Relaxed structures: SrPtZn

One point defect at a time was put into SrPtZn: Sr-on-Zn antisite; Sr vacancy; Pt vacancy. The perfect cell has 24 atoms. Its lattice was held, and the atoms relaxed.

SrPtZn (P4/nmm), relaxed in PBEsol:
{"group": "P4/nmm", "origin": 2, "cell": {"a": 4.332, "c": 7.095}, "sites": [["Pt", "2c", 0.25, 0.25, 0.8007], ["Sr", "2c", 0.25, 0.25, 0.337], ["Zn", "2a", 0.25, 0.75, 0]]}

SrPtZn (P4/nmm), relaxed in r2SCAN+SOC:
{"group": "P4/nmm", "origin": 2, "cell": {"a": 4.378, "c": 7.132}, "sites": [["Pt", "2c", 0.25, 0.25, 0.8051], ["Sr", "2c", 0.25, 0.25, 0.3363], ["Zn", "2a", 0.25, 0.75, 0]]}

A neutral Sr-on-Zn antisite in SrPtZn (P4/nmm), 24-atom cell, relaxed in r2SCAN:
{"group": "I-4m2", "cell": {"a": 8.751, "c": 14.321}, "sites": [["Pt", "8i", 0, 0.2507, 0.1003], ["Pt", "8i", 0, 0.27, 0.6079], ["Sr", "2b", 0, 0, 0.5], ["Sr", "8i", 0, 0.2462, 0.8307], ["Sr", "8i", 0, 0.2564, 0.3256], ["Zn", "2a", 0, 0, 0], ["Zn", "4f", 0, 0.5, 0.0039], ["Zn", "8g", 0.2454, 0.2454, 0]]}

A neutral Sr-on-Zn antisite in SrPtZn (P4/nmm), 24-atom cell, relaxed in PBEsol:
{"group": "I-4m2", "cell": {"a": 8.663, "c": 14.19}, "sites": [["Pt", "8i", 0, 0.2505, 0.6019], ["Pt", "8i", 0, 0.2694, 0.1092], ["Sr", "2a", 0, 0, 0], ["Sr", "8i", 0, 0.2462, 0.3307], ["Sr", "8i", 0, 0.2561, 0.8253], ["Zn", "2b", 0, 0, 0.5], ["Zn", "4f", 0, 0.5, 0.5039], ["Zn", "8g", 0.2458, 0.2458, 0.5]]}

A neutral Sr-on-Zn antisite in SrPtZn (P4/nmm), 24-atom cell, relaxed in r2SCAN+SOC:
{"group": "I-4m2", "cell": {"a": 8.755, "c": 14.264}, "sites": [["Pt", "8i", 0, 0.2506, 0.0998], ["Pt", "8i", 0, 0.2705, 0.6071], ["Sr", "2b", 0, 0, 0.5], ["Sr", "8i", 0, 0.2464, 0.8307], ["Sr", "8i", 0, 0.2562, 0.3256], ["Zn", "2a", 0, 0, 0], ["Zn", "4f", 0, 0.5, 0.0043], ["Zn", "8g", 0.2457, 0.2457, 0]]}

A neutral Sr vacancy in SrPtZn (P4/nmm), 24-atom cell, relaxed in r2SCAN:
{"group": "I4mm", "cell": {"a": 8.751, "c": 14.321}, "sites": [["Pt", "2a", 0, 0, 0.4188], ["Pt", "2a", 0, 0, 0.8944], ["Pt", "4b", 0, 0.5, 0.4023], ["Pt", "8c", 0.2487, 0.2487, 0.596], ["Sr", "2a", 0, 0, 0.6643], ["Sr", "4b", 0, 0.5, 0.1671], ["Sr", "8c", 0.2432, 0.2432, 0.3286], ["Zn", "8d", 0, 0.2367, 0.0027], ["Zn", "8d", 0, 0.2567, 0.5015]]}

A neutral Sr vacancy in SrPtZn (P4/nmm), 24-atom cell, relaxed in PBEsol:
{"group": "I4mm", "cell": {"a": 8.663, "c": 14.19}, "sites": [["Pt", "2a", 0, 0, 0.4154], ["Pt", "2a", 0, 0, 0.8929], ["Pt", "4b", 0, 0.5, 0.4014], ["Pt", "8c", 0.249, 0.249, 0.5979], ["Sr", "2a", 0, 0, 0.6654], ["Sr", "4b", 0, 0.5, 0.1673], ["Sr", "8c", 0.2428, 0.2428, 0.3282], ["Zn", "8d", 0, 0.2375, 0.0022], ["Zn", "8d", 0, 0.2557, 0.5018]]}

A neutral Sr vacancy in SrPtZn (P4/nmm), 24-atom cell, relaxed in r2SCAN+SOC:
{"group": "I4mm", "cell": {"a": 8.755, "c": 14.264}, "sites": [["Pt", "2a", 0, 0, 0.4184], ["Pt", "2a", 0, 0, 0.8947], ["Pt", "4b", 0, 0.5, 0.4031], ["Pt", "8c", 0.2489, 0.2489, 0.5956], ["Sr", "2a", 0, 0, 0.6647], ["Sr", "4b", 0, 0.5, 0.167], ["Sr", "8c", 0.243, 0.243, 0.3285], ["Zn", "8d", 0, 0.2368, 0.0027], ["Zn", "8d", 0, 0.2561, 0.5016]]}

A neutral Pt vacancy in SrPtZn (P4/nmm), 24-atom cell, relaxed in r2SCAN:
{"group": "I4mm", "cell": {"a": 8.751, "c": 14.321}, "sites": [["Pt", "2a", 0, 0, 0.9038], ["Pt", "4b", 0, 0.5, 0.3985], ["Pt", "8c", 0.2486, 0.2486, 0.5973], ["Sr", "2a", 0, 0, 0.1585], ["Sr", "2a", 0, 0, 0.6644], ["Sr", "4b", 0, 0.5, 0.1717], ["Sr", "8c", 0.2424, 0.2424, 0.8328], ["Zn", "8d", 0, 0.2544, 0.0013], ["Zn", "8d", 0, 0.2567, 0.5017]]}

A neutral Pt vacancy in SrPtZn (P4/nmm), 24-atom cell, relaxed in PBEsol:
{"group": "I4mm", "cell": {"a": 8.663, "c": 14.19}, "sites": [["Pt", "2a", 0, 0, 0.9018], ["Pt", "4b", 0, 0.5, 0.3979], ["Pt", "8c", 0.2486, 0.2486, 0.5994], ["Sr", "2a", 0, 0, 0.1597], ["Sr", "2a", 0, 0, 0.6661], ["Sr", "4b", 0, 0.5, 0.171], ["Sr", "8c", 0.2426, 0.2426, 0.8322], ["Zn", "8d", 0, 0.2527, 0.5009], ["Zn", "8d", 0, 0.2536, 0.0011]]}

A neutral Pt vacancy in SrPtZn (P4/nmm), 24-atom cell, relaxed in r2SCAN+SOC:
{"group": "I4mm", "cell": {"a": 8.755, "c": 14.264}, "sites": [["Pt", "2a", 0, 0, 0.9041], ["Pt", "4b", 0, 0.5, 0.3991], ["Pt", "8c", 0.2486, 0.2486, 0.5969], ["Sr", "2a", 0, 0, 0.1587], ["Sr", "2a", 0, 0, 0.6643], ["Sr", "4b", 0, 0.5, 0.1717], ["Sr", "8c", 0.242, 0.242, 0.8327], ["Zn", "8d", 0, 0.2541, 0.0013], ["Zn", "8d", 0, 0.2574, 0.5019]]}
